Crystal record: Nb4GaSiN2 (P-6m2)

Nb4GaSiN2 was modelled from V4GaSiN2 (P-6m2) by replacing V by Nb.

Method
r2SCAN: meta-GGA DFT (our DFT code), gave the structure
PBEsol: plane-wave DFT (our DFT code), relaxed for itself
PET-OMat-S: machine-learned potential, relaxed for itself

Computing times, on virtual CPUs of a shared AMD EPYC server
Method | k-points | One run
r2SCAN (our DFT code) | 15×15×3 | 56 s on 1 CPU
PBEsol (our DFT code) | 15×15×3 | 35 s on 1 CPU
MS2 (GPAW) | 15×15×3 | not given
HSE06 (our DFT code) | 12×12×3 | 44 s on 6 CPUs
HSE12 (our DFT code) | 12×12×3 | 49 s on 6 CPUs
PET-OMat-S | n/a | under 1 s on 1 CPU
One run is the wall time to compute the 8-atom cell from scratch, at fixed geometry with those k-points, plus any analysis of its bands, orbitals and charges, which differs between methods.

The resistivity is only the part that phonons cause in a perfect, ordered crystal, by the Boltzmann equation with harmonic phonons and no thermal expansion. In tests, half of 74 compounds measured 1.1 to 2 times r2SCAN's value, or 1.2 to 2.1 times PBEsol's, in part from their defects. A quarter measured more, carbides often several times as much, and a few about a third less than was computed. The mean over directions is the inverse of the mean conductivity, and is near a polycrystal's value.

Structure
data_Nb4GaSiN2
_symmetry_space_group_name_H-M 'P-6m2'
_symmetry_Int_Tables_number 187
_cell_length_a 3.184
_cell_length_b 3.184
_cell_length_c 12.706
_cell_angle_alpha 90
_cell_angle_beta 90
_cell_angle_gamma 120
loop_
_atom_site_label
_atom_site_fract_x
_atom_site_fract_y
_atom_site_fract_z
N1 0.3333 0.6667 0.2568
Si1 0 0 0.5
Nb1 0.6667 0.3333 0.3503
Nb2 0 0 0.1673
Ga1 0.6667 0.3333 0

Stability
At 0 K, PBEsol finds no imaginary vibration in a supercell of 400 atoms.

Properties
Property | Method and value
Formation energy (eV/atom) | r2SCAN gives −0.769, PBEsol gives −0.833, PET-OMat-S gives −0.692
Volume per atom (Å³) | r2SCAN gives 13.95, PBEsol gives 13.69, PET-OMat-S gives 14.17
Resistivity from phonons at 300 K (mean over directions), in μΩ cm | PBEsol gives 32.6
Bulk modulus (GPa) | PBEsol gives 206, PET-OMat-S gives 174

It has no band gap in r2SCAN, and the states at the Fermi level are mainly Nb d. It has none in HSE06 or HSE12 either.